Relaxed structures: Na2InGaTe4

In Na2InGaTe4, every Te atom was replaced by S or Se. Each began in the structure of Na2InGaTe4, and the atoms and the lattice relaxed within its symmetry.

Na2InGaTe4 (I-42m), relaxed in HSE06 (our DFT code):
{"group": "I-42m", "cell": {"a": 6.236, "c": 14.93}, "sites": [["Ga", "2b", 0, 0, 0.5], ["In", "2a", 0, 0, 0], ["Na", "4d", 0, 0.5, 0.25], ["Te", "8i", 0.2374, 0.2374, 0.6078]]}

Na2InGaTe4 (I-42m), relaxed in LDA (our DFT code):
{"group": "I-42m", "cell": {"a": 6.105, "c": 14.651}, "sites": [["Ga", "2b", 0, 0, 0.5], ["In", "2a", 0, 0, 0], ["Na", "4d", 0, 0.5, 0.25], ["Te", "8i", 0.2369, 0.2369, 0.6095]]}

Na2InGaTe4 (I-42m), relaxed in r2SCAN+D3(BJ)-ATM+SOC (our DFT code):
{"group": "I-42m", "cell": {"a": 6.202, "c": 14.815}, "sites": [["Ga", "2b", 0, 0, 0.5], ["In", "2a", 0, 0, 0], ["Na", "4d", 0, 0.5, 0.25], ["Te", "8i", 0.2369, 0.2369, 0.6091]]}

Na2InGaTe4 (I-42m), relaxed in TM (VASP):
{"group": "I-42m", "cell": {"a": 6.148, "c": 14.946}, "sites": [["Ga", "2b", 0, 0, 0.5], ["In", "2a", 0, 0, 0], ["Na", "4d", 0, 0.5, 0.25], ["Te", "8i", 0.2367, 0.2367, 0.6087]]}

Na2InGaTe4 (I-42m), relaxed in TPSSh (VASP):
{"group": "I-42m", "cell": {"a": 6.25, "c": 15.047}, "sites": [["Ga", "2b", 0, 0, 0.5], ["In", "2a", 0, 0, 0], ["Na", "4d", 0, 0.5, 0.25], ["Te", "8i", 0.2369, 0.2369, 0.6073]]}

Na2InGaS4 (I-42m), relaxed in PBEsol (GPAW):
{"group": "I-42m", "cell": {"a": 5.459, "c": 13.26}, "sites": [["Ga", "2b", 0, 0, 0.5], ["In", "2a", 0, 0, 0], ["Na", "4d", 0, 0.5, 0.25], ["S", "8i", 0.2363, 0.2363, 0.6065]]}

Na2InGaS4 (I-42m), relaxed in r2SCAN (our DFT code):
{"group": "I-42m", "cell": {"a": 5.481, "c": 13.206}, "sites": [["Ga", "2b", 0, 0, 0.5], ["In", "2a", 0, 0, 0], ["Na", "4d", 0, 0.5, 0.25], ["S", "8i", 0.2344, 0.2344, 0.606]]}

Na2InGaS4 (I-42m), relaxed in LDA (our DFT code):
{"group": "I-42m", "cell": {"a": 5.387, "c": 13.025}, "sites": [["Ga", "2b", 0, 0, 0.5], ["In", "2a", 0, 0, 0], ["Na", "4d", 0, 0.5, 0.25], ["S", "8i", 0.2345, 0.2345, 0.6073]]}

Na2InGaS4 (I-42m), relaxed in TPSSh (VASP):
{"group": "I-42m", "cell": {"a": 5.506, "c": 13.304}, "sites": [["Ga", "2b", 0, 0, 0.5], ["In", "2a", 0, 0, 0], ["Na", "4d", 0, 0.5, 0.25], ["S", "8i", 0.2343, 0.2343, 0.6053]]}

Na2InGaSe4 (I-42m), relaxed in PBEsol (GPAW):
{"group": "I-42m", "cell": {"a": 5.718, "c": 13.886}, "sites": [["Ga", "2b", 0, 0, 0.5], ["In", "2a", 0, 0, 0], ["Na", "4d", 0, 0.5, 0.25], ["Se", "8i", 0.2366, 0.2366, 0.6078]]}

Na2InGaSe4 (I-42m), relaxed in r2SCAN (our DFT code):
{"group": "I-42m", "cell": {"a": 5.749, "c": 13.827}, "sites": [["Ga", "2b", 0, 0, 0.5], ["In", "2a", 0, 0, 0], ["Na", "4d", 0, 0.5, 0.25], ["Se", "8i", 0.2353, 0.2353, 0.6075]]}

Na2InGaSe4 (I-42m), relaxed in LDA (our DFT code):
{"group": "I-42m", "cell": {"a": 5.645, "c": 13.633}, "sites": [["Ga", "2b", 0, 0, 0.5], ["In", "2a", 0, 0, 0], ["Na", "4d", 0, 0.5, 0.25], ["Se", "8i", 0.2354, 0.2354, 0.6087]]}

Na2InGaSe4 (I-42m), relaxed in r2SCAN+D3(BJ)-ATM+SOC (our DFT code):
{"group": "I-42m", "cell": {"a": 5.72, "c": 13.759}, "sites": [["Ga", "2b", 0, 0, 0.5], ["In", "2a", 0, 0, 0], ["Na", "4d", 0, 0.5, 0.25], ["Se", "8i", 0.2353, 0.2353, 0.6081]]}

Na2InGaSe4 (I-42m), relaxed in TM (VASP):
{"group": "I-42m", "cell": {"a": 5.689, "c": 13.848}, "sites": [["Ga", "2b", 0, 0, 0.5], ["In", "2a", 0, 0, 0], ["Na", "4d", 0, 0.5, 0.25], ["Se", "8i", 0.2351, 0.2351, 0.6083]]}

Na2InGaSe4 (I-42m), relaxed in TPSSh (VASP):
{"group": "I-42m", "cell": {"a": 5.777, "c": 13.957}, "sites": [["Ga", "2b", 0, 0, 0.5], ["In", "2a", 0, 0, 0], ["Na", "4d", 0, 0.5, 0.25], ["Se", "8i", 0.2353, 0.2353, 0.6067]]}
